Relaxed structures from a DFT study of Sn on Mo's site in MoS2 (P63/mmc)

They can include metastable forms and reference structures, such as a clean host or a free molecule. Learned potentials proposed many of the starting structures, and made any amorphous part.

A periodic cell (Mo17S36Sn), relaxed in r2SCAN+rVV10:
54
Lattice="9.5196 0 0 4.7598 8.2442 0 0 0 12.4361" pbc="T T T"
S 1.692 0.815 1.517
S 7.829 0.848 1.526
S 4.749 0.915 1.533
S 9.492 3.809 1.52
S 7.967 6.43 1.504
S 11.09 6.41 1.522
S 3.186 3.675 1.558
S 6.358 3.663 1.556
S 4.762 6.432 1.558
Mo 3.231 1.839 3.104
Mo 6.264 1.826 3.104
Sn 9.557 1.859 3.105
Mo 4.776 4.596 3.105
Mo 11.137 4.64 3.105
Mo 7.904 4.687 3.105
Mo 6.429 7.245 3.104
Mo 9.519 7.328 3.104
Mo 12.631 7.253 3.104
S 1.692 0.814 4.691
S 7.829 0.848 4.683
S 4.75 0.914 4.675
S 3.186 3.674 4.652
S 6.358 3.662 4.653
S 9.493 3.81 4.69
S 4.763 6.432 4.651
S 7.967 6.43 4.704
S 11.09 6.41 4.686
S 3.172 1.832 7.771
S 6.345 1.831 7.77
S 9.519 1.831 7.769
S 4.759 4.58 7.77
S 7.931 4.579 7.772
S 11.106 4.579 7.77
S 6.345 7.327 7.773
S 9.52 7.33 7.771
S 12.692 7.327 7.77
Mo 1.589 0.919 9.325
Mo 4.762 0.92 9.325
Mo 7.935 0.919 9.325
Mo 3.176 3.667 9.325
Mo 6.348 3.666 9.325
Mo 9.522 3.667 9.324
Mo 4.762 6.414 9.325
Mo 7.936 6.415 9.325
Mo 11.11 6.415 9.325
S 3.172 1.832 10.88
S 6.345 1.831 10.88
S 9.519 1.832 10.88
S 4.759 4.579 10.88
S 7.931 4.579 10.876
S 11.106 4.579 10.878
S 6.345 7.327 10.878
S 9.521 7.329 10.878
S 12.692 7.328 10.879

A periodic cell (Mo17S36Sn, atomic moments summing to 1.7 μB), relaxed in r2SCAN+rVV10:
54
Lattice="9.5196 0 0 4.7598 8.2442 0 0 0 12.4361" pbc="T T T"
S 1.7 0.838 1.518
S 4.771 0.9 1.509
S 7.845 0.865 1.528
S 9.509 3.811 1.516
S 7.952 6.429 1.506
S 11.097 6.437 1.51
S 3.152 3.654 1.571
S 6.349 3.668 1.562
S 4.763 6.41 1.56
Mo 3.271 1.79 3.106
Mo 6.261 1.816 3.105
Sn 9.545 1.854 3.105
Mo 4.755 4.577 3.105
Mo 7.893 4.679 3.105
Mo 11.118 4.689 3.105
Mo 6.404 7.245 3.105
Mo 9.523 7.334 3.105
Mo 12.642 7.261 3.105
S 3.152 3.654 4.64
S 6.35 3.667 4.648
S 1.7 0.837 4.692
S 4.773 0.899 4.702
S 7.846 0.864 4.682
S 9.509 3.81 4.694
S 4.763 6.409 4.651
S 7.953 6.428 4.704
S 11.097 6.436 4.7
S 3.173 1.832 7.77
S 6.346 1.832 7.77
S 9.519 1.832 7.769
S 4.758 4.579 7.769
S 7.931 4.579 7.771
S 11.106 4.58 7.77
S 6.344 7.327 7.772
S 9.52 7.33 7.772
S 12.693 7.329 7.77
Mo 1.589 0.919 9.324
Mo 4.763 0.92 9.325
Mo 7.937 0.92 9.324
Mo 3.176 3.667 9.324
Mo 6.348 3.667 9.324
Mo 9.522 3.667 9.324
Mo 4.762 6.414 9.324
Mo 7.935 6.415 9.324
Mo 11.11 6.415 9.324
S 3.173 1.832 10.879
S 6.347 1.831 10.879
S 9.519 1.832 10.879
S 4.758 4.579 10.879
S 7.931 4.579 10.876
S 11.106 4.58 10.878
S 6.344 7.327 10.877
S 9.521 7.328 10.877
S 12.693 7.328 10.878

A periodic cell (Mo17S36Sn, charge -2), relaxed in r2SCAN+rVV10:
54
Lattice="9.5196 0 0 4.7598 8.2442 0 0 0 12.4361" pbc="T T T"
S 1.677 0.845 1.51
S 4.768 0.905 1.499
S 7.852 0.867 1.517
S 6.342 3.67 1.55
S 9.506 3.784 1.507
S 7.947 6.423 1.525
S 11.101 6.429 1.504
S 3.162 3.658 1.555
S 4.764 6.402 1.552
Mo 3.256 1.805 3.096
Mo 6.258 1.824 3.095
Sn 9.539 1.847 3.096
Mo 4.753 4.573 3.095
Mo 7.903 4.647 3.094
Mo 11.123 4.661 3.095
Mo 6.387 7.264 3.097
Mo 9.525 7.332 3.095
Mo 12.647 7.254 3.097
S 3.161 3.659 4.636
S 6.344 3.671 4.638
S 4.763 6.4 4.643
S 1.68 0.843 4.684
S 4.769 0.903 4.693
S 7.852 0.864 4.675
S 9.507 3.781 4.683
S 7.948 6.421 4.667
S 11.1 6.427 4.687
S 3.174 1.831 7.754
S 6.347 1.83 7.754
S 9.52 1.833 7.753
S 4.759 4.579 7.752
S 7.932 4.578 7.755
S 11.106 4.579 7.754
S 6.344 7.326 7.755
S 9.52 7.329 7.755
S 12.694 7.329 7.753
Mo 1.59 0.917 9.31
Mo 4.763 0.918 9.312
Mo 7.937 0.918 9.311
Mo 3.176 3.666 9.311
Mo 6.348 3.665 9.311
Mo 9.522 3.667 9.312
Mo 4.761 6.413 9.311
Mo 7.935 6.414 9.311
Mo 11.11 6.415 9.311
S 3.172 1.831 10.869
S 6.348 1.83 10.87
S 9.521 1.831 10.869
S 4.759 4.578 10.871
S 7.931 4.578 10.867
S 11.107 4.58 10.868
S 6.345 7.327 10.867
S 9.521 7.327 10.868
S 12.693 7.329 10.868

A periodic cell (Mo17S36Sn, charge -1, atomic moments summing to 0.9 μB), relaxed in r2SCAN+rVV10:
54
Lattice="9.5196 0 0 4.7598 8.2442 0 0 0 12.4361" pbc="T T T"
S 1.677 0.829 1.519
S 4.751 0.91 1.524
S 7.839 0.861 1.538
S 9.49 3.794 1.518
S 7.954 6.427 1.517
S 11.089 6.415 1.524
S 3.171 3.667 1.562
S 6.345 3.666 1.561
S 4.757 6.419 1.564
Mo 3.236 1.826 3.107
Mo 6.255 1.823 3.107
Sn 9.559 1.865 3.112
Mo 4.759 4.584 3.106
Mo 11.128 4.643 3.107
Mo 7.895 4.671 3.106
Mo 6.409 7.253 3.107
Mo 9.514 7.328 3.106
Mo 12.63 7.257 3.107
S 1.681 0.826 4.697
S 4.751 0.909 4.689
S 7.837 0.859 4.68
S 3.171 3.667 4.651
S 6.346 3.667 4.651
S 9.49 3.795 4.698
S 4.758 6.417 4.651
S 7.954 6.426 4.695
S 11.089 6.414 4.69
S 3.173 1.833 7.768
S 6.346 1.832 7.767
S 9.519 1.832 7.767
S 4.759 4.58 7.766
S 7.931 4.58 7.769
S 11.106 4.58 7.768
S 6.344 7.327 7.769
S 9.52 7.33 7.769
S 12.692 7.329 7.767
Mo 1.589 0.919 9.323
Mo 4.763 0.92 9.323
Mo 7.936 0.919 9.323
Mo 3.176 3.667 9.323
Mo 6.348 3.667 9.323
Mo 9.522 3.667 9.323
Mo 4.762 6.414 9.323
Mo 7.935 6.415 9.323
Mo 11.11 6.415 9.323
S 3.172 1.832 10.879
S 6.347 1.831 10.879
S 9.519 1.832 10.879
S 4.759 4.579 10.88
S 7.931 4.579 10.877
S 11.106 4.58 10.878
S 6.345 7.328 10.878
S 9.521 7.328 10.878
S 12.692 7.329 10.879

A periodic cell (Mo17S36Sn, charge +1, atomic moments summing to 0.8 μB), relaxed in r2SCAN+rVV10:
54
Lattice="9.5196 0 0 4.7598 8.2442 0 0 0 12.4361" pbc="T T T"
S 1.697 0.807 1.516
S 4.755 0.908 1.53
S 7.842 0.859 1.534
S 9.48 3.819 1.519
S 7.959 6.43 1.486
S 11.088 6.42 1.526
S 3.16 3.658 1.565
S 6.346 3.661 1.556
S 4.755 6.422 1.557
Mo 3.238 1.806 3.11
Mo 6.262 1.824 3.105
Sn 9.561 1.862 3.116
Mo 4.758 4.585 3.106
Mo 7.874 4.701 3.107
Mo 11.112 4.659 3.105
Mo 6.426 7.218 3.103
Mo 9.508 7.327 3.106
Mo 12.635 7.26 3.108
S 3.159 3.662 4.648
S 1.698 0.803 4.701
S 4.756 0.908 4.684
S 7.837 0.857 4.685
S 6.346 3.662 4.657
S 9.48 3.826 4.699
S 4.756 6.421 4.655
S 7.959 6.429 4.725
S 11.087 6.421 4.686
S 3.173 1.831 7.771
S 6.344 1.831 7.771
S 9.519 1.831 7.769
S 4.757 4.579 7.77
S 7.931 4.58 7.772
S 11.107 4.58 7.769
S 6.345 7.328 7.774
S 9.521 7.332 7.772
S 12.692 7.327 7.77
Mo 1.59 0.92 9.324
Mo 4.762 0.921 9.325
Mo 7.937 0.92 9.323
Mo 3.176 3.667 9.323
Mo 6.348 3.667 9.323
Mo 9.523 3.668 9.321
Mo 4.761 6.415 9.323
Mo 7.937 6.417 9.323
Mo 11.111 6.414 9.322
S 3.172 1.833 10.878
S 6.346 1.832 10.876
S 9.519 1.833 10.877
S 4.757 4.579 10.876
S 7.932 4.579 10.872
S 11.105 4.58 10.875
S 6.344 7.328 10.874
S 9.523 7.328 10.874
S 12.691 7.328 10.875

A periodic cell (Mo37S76Sn, charge +1, atomic moments summing to 0.9 μB), relaxed in r2SCAN+rVV10:
114
Lattice="-11.1062 -8.2442 0 1.5866 -13.7404 0 -3.1732 -5.4962 12.4361" pbc="T T T"
S -9.546 -18.177 1.524
S -1.64 -15.61 1.541
S -7.932 -15.53 1.543
S -0.136 -12.892 1.53
S -9.53 -12.812 1.547
S -6.358 -12.83 1.548
S -3.239 -12.848 1.536
S -7.895 -10.12 1.542
S -9.403 -7.418 1.529
S -6.303 -7.349 1.547
S -3.171 -7.331 1.549
S -0.023 -7.264 1.54
S -4.77 -4.593 1.55
S -6.355 -18.327 1.562
S -4.777 -15.591 1.552
S -11.121 -10.073 1.569
S -4.751 -10.083 1.55
S -1.59 -10.084 1.571
S -1.602 -4.571 1.551
Mo -6.258 -20.175 3.112
Sn -9.512 -20.146 3.116
Mo -4.77 -17.42 3.111
Mo -7.904 -17.32 3.108
Mo -6.35 -14.651 3.109
Mo -3.203 -14.669 3.11
Mo -0.082 -14.737 3.111
Mo -9.529 -14.63 3.109
Mo -11.115 -11.908 3.11
Mo -7.933 -11.924 3.11
Mo -4.782 -11.914 3.111
Mo -1.712 -11.943 3.111
Mo -9.449 -9.241 3.112
Mo -6.33 -9.179 3.112
Mo -3.177 -9.157 3.111
Mo -0.035 -9.044 3.11
Mo -4.746 -6.419 3.112
Mo -1.602 -6.392 3.11
Mo -3.196 -3.677 3.111
S -1.588 -10.084 4.65
S -7.817 -21.159 4.697
S -6.356 -18.323 4.659
S -3.184 -18.333 4.672
S -9.545 -18.171 4.698
S -4.778 -15.591 4.668
S -1.641 -15.609 4.68
S -11.128 -15.508 4.68
S -7.932 -15.528 4.675
S -0.139 -12.894 4.694
S -9.53 -12.813 4.673
S -6.358 -12.831 4.671
S -3.24 -12.849 4.685
S -11.123 -10.074 4.653
S -7.896 -10.121 4.68
S -4.751 -10.084 4.673
S -6.303 -7.348 4.677
S -3.171 -7.331 4.674
S -1.602 -4.571 4.669
S -11.106 -22.902 7.774
S -9.519 -20.152 7.769
S -6.343 -20.151 7.771
S -11.107 -17.402 7.772
S -7.931 -17.402 7.771
S -4.758 -17.404 7.774
S -1.584 -17.403 7.777
S -12.692 -14.654 7.776
S -9.518 -14.655 7.774
S -6.344 -14.655 7.774
S -3.17 -14.655 7.776
S -11.106 -11.907 7.775
S -7.932 -11.909 7.774
S -4.758 -11.908 7.773
S -1.588 -11.907 7.774
S -9.518 -9.162 7.772
S -6.346 -9.159 7.772
S -3.171 -9.16 7.773
S -4.758 -6.41 7.774
Mo -9.519 -23.816 9.329
Mo -11.106 -21.069 9.326
Mo -7.932 -21.068 9.325
Mo -12.693 -18.32 9.328
Mo -9.519 -18.32 9.324
Mo -6.345 -18.32 9.326
Mo -3.172 -18.321 9.33
Mo -11.106 -15.572 9.328
Mo -7.931 -15.572 9.328
Mo -4.758 -15.572 9.328
Mo -1.586 -15.572 9.332
Mo -12.692 -12.824 9.332
Mo -9.519 -12.824 9.329
Mo -6.345 -12.824 9.328
Mo -3.173 -12.824 9.33
Mo -7.932 -10.076 9.328
Mo -4.759 -10.076 9.326
Mo -6.345 -7.328 9.326
Mo -3.173 -7.328 9.328
S -11.103 -22.897 10.884
S -7.932 -22.899 10.881
S -12.691 -20.151 10.883
S -9.518 -20.151 10.879
S -6.345 -20.151 10.88
S -11.104 -17.404 10.88
S -7.932 -17.404 10.881
S -4.761 -17.403 10.883
S -1.586 -17.404 10.887
S -12.691 -14.657 10.884
S -9.518 -14.656 10.882
S -6.344 -14.655 10.883
S -3.173 -14.653 10.886
S -11.103 -11.907 10.885
S -7.931 -11.906 10.883
S -4.76 -11.906 10.883
S -6.345 -9.159 10.881
S -3.173 -9.158 10.882
S -4.76 -6.413 10.883

A periodic cell (Mo37S76Sn, atomic moments summing to 1.7 μB), relaxed in r2SCAN+rVV10:
114
Lattice="-11.1062 -8.2442 0 1.5866 -13.7404 0 -3.1732 -5.4962 12.4361" pbc="T T T"
S -9.515 -18.173 1.53
S -4.777 -15.589 1.549
S -1.629 -15.61 1.543
S -7.927 -15.509 1.532
S -3.231 -12.85 1.538
S -0.127 -12.894 1.53
S -6.351 -12.823 1.546
S -7.906 -10.107 1.54
S -4.749 -10.087 1.548
S -9.391 -7.395 1.528
S -6.286 -7.358 1.536
S -3.162 -7.334 1.549
S -0.013 -7.272 1.537
S -4.773 -4.595 1.547
S -1.604 -4.573 1.549
S -6.363 -18.334 1.574
S -9.527 -12.808 1.551
S -11.114 -10.089 1.557
S -1.582 -10.082 1.567
Sn -9.525 -20.17 3.109
Mo -6.235 -20.203 3.109
Mo -4.765 -17.415 3.109
Mo -7.909 -17.28 3.108
Mo -3.204 -14.675 3.109
Mo -0.051 -14.743 3.109
Mo -9.522 -14.63 3.108
Mo -6.348 -14.642 3.109
Mo -11.121 -11.911 3.109
Mo -7.925 -11.914 3.109
Mo -4.775 -11.917 3.109
Mo -1.69 -11.944 3.109
Mo -9.484 -9.252 3.109
Mo -6.326 -9.179 3.109
Mo -3.172 -9.165 3.109
Mo -0.04 -9.053 3.108
Mo -4.741 -6.425 3.108
Mo -1.593 -6.394 3.108
Mo -3.202 -3.68 3.108
S -6.363 -18.334 4.643
S -1.582 -10.082 4.65
S -7.805 -21.135 4.689
S -3.186 -18.336 4.67
S -9.515 -18.173 4.686
S -4.777 -15.589 4.669
S -1.629 -15.61 4.675
S -11.119 -15.516 4.68
S -7.927 -15.509 4.685
S -3.231 -12.851 4.679
S -0.128 -12.894 4.688
S -9.528 -12.809 4.666
S -6.351 -12.823 4.671
S -11.114 -10.089 4.661
S -7.906 -10.107 4.677
S -4.749 -10.087 4.669
S -6.285 -7.358 4.681
S -3.162 -7.334 4.668
S -1.604 -4.573 4.668
S -11.106 -22.902 7.772
S -9.519 -20.152 7.767
S -6.343 -20.151 7.769
S -11.107 -17.402 7.769
S -7.93 -17.402 7.769
S -4.758 -17.404 7.772
S -1.585 -17.404 7.776
S -12.692 -14.654 7.774
S -9.519 -14.655 7.772
S -6.344 -14.655 7.772
S -3.171 -14.656 7.773
S -11.106 -11.908 7.773
S -7.933 -11.908 7.772
S -4.759 -11.907 7.772
S -1.587 -11.907 7.77
S -9.519 -9.161 7.77
S -6.346 -9.159 7.771
S -3.172 -9.159 7.771
S -4.758 -6.41 7.773
Mo -9.518 -23.816 9.327
Mo -11.105 -21.068 9.324
Mo -7.931 -21.068 9.323
Mo -12.692 -18.319 9.326
Mo -9.519 -18.319 9.323
Mo -6.345 -18.32 9.326
Mo -3.172 -18.32 9.33
Mo -11.105 -15.571 9.327
Mo -7.932 -15.571 9.327
Mo -4.758 -15.572 9.327
Mo -1.585 -15.571 9.331
Mo -12.691 -12.823 9.331
Mo -9.518 -12.823 9.328
Mo -6.345 -12.823 9.327
Mo -3.172 -12.823 9.327
Mo -7.932 -10.075 9.326
Mo -4.759 -10.075 9.326
Mo -6.345 -7.327 9.327
Mo -3.172 -7.327 9.328
S -11.103 -22.897 10.883
S -7.932 -22.899 10.881
S -12.691 -20.151 10.88
S -9.517 -20.151 10.878
S -6.346 -20.152 10.881
S -11.105 -17.405 10.88
S -7.933 -17.404 10.88
S -4.761 -17.403 10.884
S -1.586 -17.404 10.887
S -12.692 -14.658 10.884
S -9.518 -14.656 10.882
S -6.345 -14.655 10.883
S -3.173 -14.654 10.884
S -11.103 -11.907 10.885
S -7.931 -11.907 10.882
S -4.759 -11.907 10.882
S -6.346 -9.16 10.881
S -3.172 -9.16 10.882
S -4.759 -6.413 10.884

A periodic cell (Mo37S76Sn, charge -2), relaxed in r2SCAN+rVV10:
114
Lattice="-11.1062 -8.2442 0 1.5866 -13.7404 0 -3.1732 -5.4962 12.4361" pbc="T T T"
S -9.525 -18.187 1.539
S -1.634 -15.609 1.538
S -7.929 -15.521 1.538
S -0.115 -12.89 1.544
S -6.349 -12.827 1.545
S -3.223 -12.847 1.538
S -7.894 -10.11 1.538
S -9.404 -7.4 1.538
S -6.296 -7.352 1.54
S -0.011 -7.27 1.54
S -6.348 -18.323 1.569
S -4.777 -15.584 1.557
S -9.521 -12.807 1.556
S -11.113 -10.077 1.571
S -4.748 -10.088 1.556
S -1.587 -10.077 1.57
S -3.156 -7.329 1.553
S -4.771 -4.6 1.554
S -1.6 -4.564 1.553
Mo -6.238 -20.164 3.11
Sn -9.511 -20.15 3.111
Mo -4.766 -17.415 3.11
Mo -7.889 -17.308 3.11
Mo -3.197 -14.669 3.11
Mo -0.067 -14.745 3.111
Mo -9.522 -14.629 3.11
Mo -6.356 -14.638 3.11
Mo -11.114 -11.903 3.111
Mo -7.912 -11.912 3.11
Mo -4.775 -11.928 3.11
Mo -1.697 -11.921 3.11
Mo -9.459 -9.252 3.111
Mo -6.327 -9.176 3.11
Mo -3.167 -9.161 3.11
Mo -0.048 -9.057 3.11
Mo -4.738 -6.436 3.11
Mo -1.583 -6.383 3.11
Mo -3.204 -3.674 3.11
S -1.587 -10.077 4.649
S -7.817 -21.141 4.684
S -6.348 -18.323 4.651
S -3.184 -18.341 4.667
S -9.525 -18.187 4.681
S -4.777 -15.584 4.663
S -1.635 -15.61 4.682
S -11.117 -15.515 4.68
S -7.929 -15.522 4.681
S -0.115 -12.89 4.676
S -9.52 -12.807 4.665
S -6.349 -12.827 4.675
S -3.223 -12.847 4.682
S -11.113 -10.078 4.651
S -7.894 -10.111 4.683
S -4.748 -10.088 4.664
S -6.295 -7.352 4.68
S -3.156 -7.33 4.667
S -1.601 -4.565 4.668
S -11.106 -22.901 7.77
S -9.519 -20.152 7.766
S -6.343 -20.15 7.769
S -11.106 -17.402 7.768
S -7.931 -17.403 7.768
S -4.757 -17.404 7.773
S -1.585 -17.404 7.776
S -12.693 -14.654 7.774
S -9.519 -14.654 7.771
S -6.344 -14.655 7.772
S -3.172 -14.656 7.773
S -11.106 -11.908 7.773
S -7.933 -11.908 7.772
S -4.759 -11.907 7.772
S -1.587 -11.907 7.769
S -9.519 -9.161 7.769
S -6.345 -9.159 7.77
S -3.173 -9.158 7.77
S -4.758 -6.41 7.774
Mo -9.519 -23.816 9.328
Mo -11.106 -21.068 9.325
Mo -7.932 -21.069 9.323
Mo -12.693 -18.32 9.326
Mo -9.519 -18.32 9.323
Mo -6.345 -18.32 9.328
Mo -3.173 -18.32 9.332
Mo -11.106 -15.572 9.328
Mo -7.933 -15.572 9.326
Mo -4.759 -15.572 9.329
Mo -1.586 -15.572 9.331
Mo -12.692 -12.824 9.332
Mo -9.519 -12.824 9.33
Mo -6.346 -12.824 9.328
Mo -3.173 -12.824 9.328
Mo -7.933 -10.076 9.327
Mo -4.76 -10.076 9.328
Mo -6.346 -7.328 9.328
Mo -3.173 -7.328 9.329
S -11.104 -22.898 10.885
S -7.931 -22.899 10.883
S -12.691 -20.151 10.883
S -9.518 -20.151 10.88
S -6.346 -20.152 10.883
S -11.105 -17.405 10.881
S -7.933 -17.404 10.881
S -4.76 -17.403 10.887
S -1.585 -17.403 10.89
S -12.691 -14.657 10.887
S -9.518 -14.657 10.885
S -6.346 -14.656 10.885
S -3.173 -14.654 10.887
S -11.104 -11.906 10.887
S -7.931 -11.907 10.885
S -4.759 -11.907 10.884
S -6.346 -9.16 10.884
S -3.172 -9.16 10.885
S -4.759 -6.413 10.888

A periodic cell (Mo37S76Sn, charge -1, atomic moments summing to 0.9 μB), relaxed in r2SCAN+rVV10:
114
Lattice="-11.1062 -8.2442 0 1.5866 -13.7404 0 -3.1732 -5.4962 12.4361" pbc="T T T"
S -9.536 -18.186 1.53
S -1.643 -15.609 1.541
S -7.937 -15.529 1.541
S -0.13 -12.889 1.539
S -6.358 -12.832 1.546
S -3.232 -12.846 1.54
S -7.894 -10.116 1.54
S -9.394 -7.409 1.535
S -6.296 -7.352 1.542
S -0.019 -7.274 1.542
S -1.603 -4.566 1.55
S -6.354 -18.326 1.565
S -4.785 -15.587 1.552
S -9.533 -12.809 1.552
S -11.118 -10.066 1.569
S -4.751 -10.09 1.552
S -1.596 -10.076 1.565
S -3.163 -7.33 1.55
S -4.774 -4.597 1.551
Mo -6.245 -20.169 3.11
Sn -9.515 -20.141 3.111
Mo -4.768 -17.414 3.11
Mo -7.898 -17.318 3.11
Mo -3.21 -14.673 3.11
Mo -0.084 -14.735 3.11
Mo -9.529 -14.632 3.109
Mo -6.361 -14.646 3.11
Mo -11.122 -11.901 3.11
Mo -7.928 -11.921 3.11
Mo -4.784 -11.926 3.11
Mo -1.701 -11.917 3.11
Mo -9.453 -9.243 3.11
Mo -6.326 -9.18 3.109
Mo -3.176 -9.162 3.109
Mo -0.055 -9.067 3.11
Mo -4.743 -6.429 3.109
Mo -1.593 -6.386 3.109
Mo -3.203 -3.676 3.11
S -7.806 -21.15 4.685
S -6.354 -18.326 4.654
S -3.187 -18.338 4.668
S -9.536 -18.185 4.69
S -4.785 -15.587 4.668
S -1.643 -15.609 4.679
S -11.125 -15.518 4.677
S -7.937 -15.529 4.678
S -0.131 -12.889 4.682
S -9.533 -12.809 4.667
S -6.358 -12.832 4.673
S -3.232 -12.846 4.679
S -11.118 -10.066 4.651
S -7.894 -10.117 4.679
S -4.751 -10.09 4.667
S -1.597 -10.075 4.654
S -6.296 -7.352 4.677
S -3.163 -7.33 4.668
S -1.603 -4.566 4.669
S -11.106 -22.902 7.771
S -9.519 -20.152 7.766
S -6.343 -20.151 7.769
S -11.107 -17.402 7.769
S -7.93 -17.403 7.769
S -4.757 -17.404 7.773
S -1.585 -17.404 7.777
S -12.693 -14.654 7.774
S -9.519 -14.655 7.771
S -6.344 -14.656 7.772
S -3.171 -14.657 7.774
S -11.106 -11.908 7.773
S -7.933 -11.908 7.772
S -4.759 -11.908 7.772
S -1.587 -11.907 7.77
S -9.519 -9.161 7.769
S -6.345 -9.159 7.771
S -3.172 -9.158 7.771
S -4.758 -6.41 7.774
Mo -9.518 -23.816 9.328
Mo -11.105 -21.068 9.324
Mo -7.931 -21.068 9.323
Mo -12.692 -18.32 9.326
Mo -9.519 -18.319 9.323
Mo -6.345 -18.32 9.327
Mo -3.172 -18.32 9.332
Mo -11.105 -15.572 9.327
Mo -7.932 -15.572 9.327
Mo -4.758 -15.572 9.329
Mo -1.585 -15.571 9.332
Mo -12.691 -12.824 9.332
Mo -9.519 -12.824 9.328
Mo -6.345 -12.823 9.328
Mo -3.172 -12.824 9.328
Mo -7.932 -10.075 9.326
Mo -4.759 -10.075 9.327
Mo -6.345 -7.327 9.327
Mo -3.172 -7.327 9.329
S -11.103 -22.898 10.884
S -7.931 -22.899 10.882
S -12.691 -20.152 10.882
S -9.518 -20.152 10.879
S -6.346 -20.152 10.882
S -11.105 -17.405 10.881
S -7.933 -17.404 10.881
S -4.761 -17.403 10.886
S -1.585 -17.404 10.889
S -12.691 -14.658 10.886
S -9.518 -14.656 10.884
S -6.346 -14.656 10.884
S -3.173 -14.654 10.886
S -11.103 -11.906 10.886
S -7.931 -11.907 10.883
S -4.759 -11.907 10.883
S -6.346 -9.16 10.882
S -3.172 -9.16 10.884
S -4.76 -6.413 10.886

A periodic cell (Mo37S76Sn, charge +1, atomic moments summing to 0.8 μB), relaxed in r2SCAN+rVV10:
114
Lattice="-11.1062 -8.2442 0 1.5866 -13.7404 0 -3.1732 -5.4962 12.4361" pbc="T T T"
S -9.544 -18.176 1.527
S -1.64 -15.608 1.547
S -7.934 -15.534 1.545
S -0.138 -12.893 1.532
S -9.533 -12.812 1.549
S -6.358 -12.831 1.55
S -3.241 -12.848 1.535
S -7.898 -10.117 1.544
S -9.406 -7.411 1.528
S -6.305 -7.347 1.548
S -3.171 -7.333 1.55
S -0.022 -7.263 1.538
S -6.352 -18.326 1.56
S -4.78 -15.59 1.551
S -11.119 -10.071 1.566
S -4.751 -10.083 1.551
S -1.583 -10.085 1.574
S -4.771 -4.595 1.55
S -1.6 -4.57 1.55
Mo -6.264 -20.171 3.111
Sn -9.512 -20.15 3.115
Mo -4.769 -17.418 3.111
Mo -7.892 -17.327 3.11
Mo -6.355 -14.652 3.11
Mo -3.209 -14.668 3.11
Mo -0.076 -14.744 3.111
Mo -9.53 -14.632 3.11
Mo -11.118 -11.902 3.11
Mo -7.935 -11.924 3.11
Mo -4.782 -11.915 3.111
Mo -1.711 -11.948 3.111
Mo -9.454 -9.232 3.111
Mo -6.331 -9.179 3.111
Mo -3.175 -9.162 3.111
Mo -0.028 -9.041 3.11
Mo -4.746 -6.422 3.111
Mo -1.604 -6.392 3.11
Mo -3.197 -3.681 3.11
S -1.582 -10.085 4.647
S -7.819 -21.152 4.696
S -6.353 -18.325 4.661
S -3.185 -18.335 4.671
S -9.543 -18.172 4.695
S -4.781 -15.59 4.669
S -1.64 -15.608 4.674
S -11.128 -15.507 4.682
S -7.935 -15.534 4.674
S -0.14 -12.893 4.692
S -9.533 -12.813 4.67
S -6.358 -12.831 4.671
S -3.241 -12.848 4.686
S -11.119 -10.072 4.655
S -7.898 -10.118 4.678
S -4.751 -10.084 4.671
S -6.304 -7.347 4.674
S -3.17 -7.333 4.671
S -1.6 -4.57 4.67
S -11.106 -22.902 7.774
S -9.519 -20.152 7.77
S -6.344 -20.152 7.772
S -11.107 -17.402 7.773
S -7.931 -17.402 7.773
S -4.758 -17.404 7.774
S -1.584 -17.403 7.778
S -12.692 -14.654 7.776
S -9.518 -14.656 7.774
S -6.345 -14.656 7.774
S -3.17 -14.656 7.775
S -11.106 -11.907 7.775
S -7.933 -11.908 7.774
S -4.759 -11.908 7.774
S -1.588 -11.907 7.773
S -9.518 -9.161 7.773
S -6.346 -9.159 7.772
S -3.171 -9.159 7.774
S -4.758 -6.41 7.774
Mo -9.518 -23.816 9.328
Mo -11.106 -21.068 9.325
Mo -7.931 -21.068 9.325
Mo -12.692 -18.319 9.329
Mo -9.519 -18.32 9.326
Mo -6.346 -18.32 9.327
Mo -3.172 -18.32 9.33
Mo -11.105 -15.571 9.329
Mo -7.932 -15.572 9.329
Mo -4.759 -15.572 9.327
Mo -1.585 -15.571 9.331
Mo -12.691 -12.823 9.331
Mo -9.518 -12.824 9.328
Mo -6.346 -12.824 9.328
Mo -3.172 -12.823 9.328
Mo -7.931 -10.075 9.328
Mo -4.759 -10.075 9.327
Mo -6.345 -7.327 9.327
Mo -3.172 -7.327 9.329
S -11.103 -22.898 10.883
S -7.932 -22.899 10.881
S -12.691 -20.153 10.882
S -9.518 -20.152 10.879
S -6.345 -20.152 10.88
S -11.105 -17.404 10.881
S -7.933 -17.405 10.88
S -4.761 -17.403 10.882
S -1.586 -17.404 10.886
S -12.691 -14.657 10.884
S -9.519 -14.655 10.883
S -6.345 -14.656 10.882
S -3.174 -14.654 10.884
S -11.103 -11.907 10.884
S -7.932 -11.907 10.882
S -4.76 -11.907 10.881
S -6.345 -9.159 10.882
S -3.173 -9.159 10.882
S -4.76 -6.413 10.883

A periodic cell (Mo17S36Sn, charge +1, net moment 1 μB), relaxed in HSE06:
54
Lattice="9.5196 0 0 4.7598 8.2442 0 0 0 12.4361" pbc="T T T"
S 1.7 0.814 1.535
S 4.758 0.902 1.539
S 7.837 0.858 1.546
S 9.484 3.82 1.534
S 7.953 6.429 1.508
S 11.086 6.424 1.542
S 3.156 3.657 1.587
S 6.343 3.661 1.577
S 4.752 6.416 1.58
Mo 3.252 1.797 3.108
Mo 6.259 1.816 3.106
Sn 9.552 1.858 3.113
Mo 4.753 4.577 3.106
Mo 7.882 4.693 3.106
Mo 11.109 4.668 3.106
Mo 6.42 7.23 3.105
Mo 9.507 7.327 3.106
Mo 12.63 7.266 3.106
S 3.156 3.658 4.626
S 6.344 3.662 4.635
S 4.752 6.415 4.632
S 1.701 0.811 4.68
S 4.76 0.901 4.673
S 7.834 0.855 4.67
S 9.484 3.825 4.682
S 7.953 6.428 4.703
S 11.086 6.424 4.669
S 3.175 1.832 7.792
S 6.346 1.833 7.791
S 9.52 1.832 7.79
S 4.758 4.58 7.79
S 7.932 4.581 7.791
S 11.108 4.581 7.79
S 6.346 7.328 7.793
S 9.521 7.331 7.792
S 12.694 7.328 7.79
Mo 1.591 0.92 9.324
Mo 4.765 0.921 9.325
Mo 7.938 0.921 9.323
Mo 3.177 3.668 9.324
Mo 6.35 3.669 9.323
Mo 9.524 3.669 9.322
Mo 4.764 6.416 9.324
Mo 7.937 6.417 9.324
Mo 11.111 6.417 9.323
S 3.173 1.833 10.857
S 6.347 1.833 10.857
S 9.52 1.833 10.857
S 4.759 4.58 10.857
S 7.933 4.581 10.854
S 11.107 4.582 10.856
S 6.346 7.328 10.856
S 9.522 7.328 10.856
S 12.692 7.329 10.856
